Relaxed structures: Ga2Te2S3

In Ga2Te2S3, every Ga atom was replaced by Al or In. Each began in the structure of Ga2Te2S3, and the atoms and the lattice relaxed within its symmetry.

Ga2Te2S3 (C2/m), unstable to distortion according to a learned potential, relaxed in HSE06+D3 (VASP):
{"group": "C2/m", "cell": {"a": 13.17, "b": 3.722, "c": 9.35, "beta": 125.97}, "sites": [["Ga", "4i", 0.1314, 0.5, 0.4099], ["S", "2a", 0, 0, 0], ["S", "4i", 0.1912, 0, 0.5952], ["Te", "4i", 0.0838, 0.5, 0.8843]]}

Ga2Te2S3 (C2/m), unstable to distortion according to a learned potential, relaxed in rev-vdW-DF2 (Quantum ESPRESSO):
{"group": "C2/m", "cell": {"a": 12.94, "b": 3.792, "c": 8.953, "beta": 125.19}, "sites": [["Ga", "4i", 0.1296, 0.5, 0.4155], ["S", "2a", 0, 0, 0], ["S", "4i", 0.1965, 0, 0.6103], ["Te", "4i", 0.0928, 0.5, 0.8845]]}

Ga2Te2S3 (C2/m), unstable to distortion according to a learned potential, relaxed in r2SCAN+rVV10 (VASP):
{"group": "C2/m", "cell": {"a": 13.026, "b": 3.766, "c": 9.004, "beta": 125.34}, "sites": [["Ga", "4i", 0.1317, 0.5, 0.4155], ["S", "2a", 0, 0, 0], ["S", "4i", 0.1957, 0, 0.606], ["Te", "4i", 0.0874, 0.5, 0.8801]]}

Ga2Te2S3 (C2/m), unstable to distortion according to a learned potential, relaxed in PBEsol+D3 (SIESTA) (doubtful: it relaxed to a cell whose proportions differ from the given one's by over 8%):
{"group": "C2/m", "cell": {"a": 12.713, "b": 3.764, "c": 8.62, "beta": 124.72}, "sites": [["Ga", "4i", 0.13, 0.5, 0.4197], ["S", "2a", 0, 0, 0], ["S", "4i", 0.1999, 0, 0.6214], ["Te", "4i", 0.0961, 0.5, 0.8831]]}

Al2Te2S3 (C2/m), relaxed in rev-vdW-DF2 (Quantum ESPRESSO) (doubtful: two programs disagree under rev-vdW-DF2):
{"group": "C2/m", "cell": {"a": 13.435, "b": 3.778, "c": 8.793, "beta": 125.94}, "sites": [["Al", "4i", 0.1375, 0.5, 0.4167], ["S", "2a", 0, 0, 0], ["S", "4i", 0.1993, 0, 0.6088], ["Te", "4i", 0.0866, 0.5, 0.8756]]}

Al2Te2S3 (C2/m), relaxed in r2SCAN+rVV10 (VASP):
{"group": "C2/m", "cell": {"a": 13.478, "b": 3.762, "c": 8.826, "beta": 125.97}, "sites": [["Al", "4i", 0.1396, 0.5, 0.4189], ["S", "2a", 0, 0, 0], ["S", "4i", 0.1993, 0, 0.6068], ["Te", "4i", 0.0818, 0.5, 0.8717]]}

Al2Te2S3 (C2/m), relaxed in PBEsol+D3 (SIESTA) (doubtful: it relaxed to a cell whose proportions differ from the given one's by over 8%):
{"group": "C2/m", "cell": {"a": 13.268, "b": 3.738, "c": 8.438, "beta": 125.6}, "sites": [["Al", "4i", 0.1369, 0.5, 0.4155], ["S", "2a", 0, 0, 0], ["S", "4i", 0.2006, 0, 0.6176], ["Te", "4i", 0.0912, 0.5, 0.8754]]}

In2Te2S3 (C2/m), unstable to distortion according to a learned potential, relaxed in rev-vdW-DF2 (Quantum ESPRESSO) (doubtful: two programs disagree under rev-vdW-DF2):
{"group": "C2/m", "cell": {"a": 13.046, "b": 3.964, "c": 9.083, "beta": 123.17}, "sites": [["In", "4i", 0.1183, 0.5, 0.4033], ["S", "2a", 0, 0, 0], ["S", "4i", 0.1891, 0, 0.6133], ["Te", "4i", 0.1055, 0.5, 0.9095]]}

In2Te2S3 (C2/m), unstable to distortion according to a learned potential, relaxed in r2SCAN+rVV10 (VASP):
{"group": "C2/m", "cell": {"a": 13.123, "b": 3.94, "c": 9.127, "beta": 123.12}, "sites": [["In", "4i", 0.1203, 0.5, 0.403], ["S", "2a", 0, 0, 0], ["S", "4i", 0.1879, 0, 0.6089], ["Te", "4i", 0.1, 0.5, 0.9041]]}

In2Te2S3 (C2/m), unstable to distortion according to a learned potential, relaxed in PBEsol+D3 (SIESTA) (doubtful: it relaxed to a cell whose proportions differ from the given one's by over 8%):
{"group": "C2/m", "cell": {"a": 12.702, "b": 3.932, "c": 8.716, "beta": 122.22}, "sites": [["In", "4i", 0.1175, 0.5, 0.4072], ["S", "2a", 0, 0, 0], ["S", "4i", 0.1909, 0, 0.6245], ["Te", "4i", 0.1101, 0.5, 0.9085]]}

Al2Te2S3 (C2/m), held on the lattice of Ga2Te2S3, relaxed in HSE06+D3 (VASP) (doubtful: two programs disagree under rev-vdW-DF2):
{"group": "C2/m", "cell": {"a": 13.256, "b": 3.721, "c": 9.317, "beta": 126.05}, "sites": [["Al", "4i", 0.1366, 0.5, 0.4103], ["S", "2a", 0, 0, 0], ["S", "4i", 0.189, 0, 0.5891], ["Te", "4i", 0.0813, 0.5, 0.88]]}

Al2Te2S3 (C2/m), held on the lattice of Ga2Te2S3, relaxed in rev-vdW-DF2 (Quantum ESPRESSO) (doubtful: two programs disagree under rev-vdW-DF2):
{"group": "C2/m", "cell": {"a": 13.042, "b": 3.79, "c": 8.907, "beta": 125.25}, "sites": [["Al", "4i", 0.1349, 0.5, 0.4141], ["S", "2a", 0, 0, 0], ["S", "4i", 0.1927, 0, 0.6012], ["Te", "4i", 0.0901, 0.5, 0.8791]]}

Al2Te2S3 (C2/m), held on the lattice of Ga2Te2S3, relaxed in r2SCAN+D3(BJ) (VASP) (doubtful: two programs disagree under rev-vdW-DF2):
{"group": "C2/m", "cell": {"a": 13.049, "b": 3.758, "c": 9.004, "beta": 125.4}, "sites": [["Al", "4i", 0.1366, 0.5, 0.4148], ["S", "2a", 0, 0, 0], ["S", "4i", 0.1914, 0, 0.5967], ["Te", "4i", 0.0854, 0.5, 0.8764]]}

Al2Te2S3 (C2/m), held on the lattice of Ga2Te2S3, relaxed in r2SCAN+rVV10 (VASP):
{"group": "C2/m", "cell": {"a": 13.01, "b": 3.767, "c": 9.008, "beta": 125.32}, "sites": [["Al", "4i", 0.1362, 0.5, 0.4149], ["S", "2a", 0, 0, 0], ["S", "4i", 0.191, 0, 0.5967], ["Te", "4i", 0.0862, 0.5, 0.8769]]}

Al2Te2S3 (C2/m), held on the lattice of Ga2Te2S3, relaxed in PBEsol+D3 (SIESTA) (doubtful: it relaxed to a cell whose proportions differ from the given one's by over 8%):
{"group": "C2/m", "cell": {"a": 12.693, "b": 3.765, "c": 8.626, "beta": 124.7}, "sites": [["Al", "4i", 0.1334, 0.5, 0.4132], ["S", "2a", 0, 0, 0], ["S", "4i", 0.1913, 0, 0.6067], ["Te", "4i", 0.0963, 0.5, 0.8817]]}
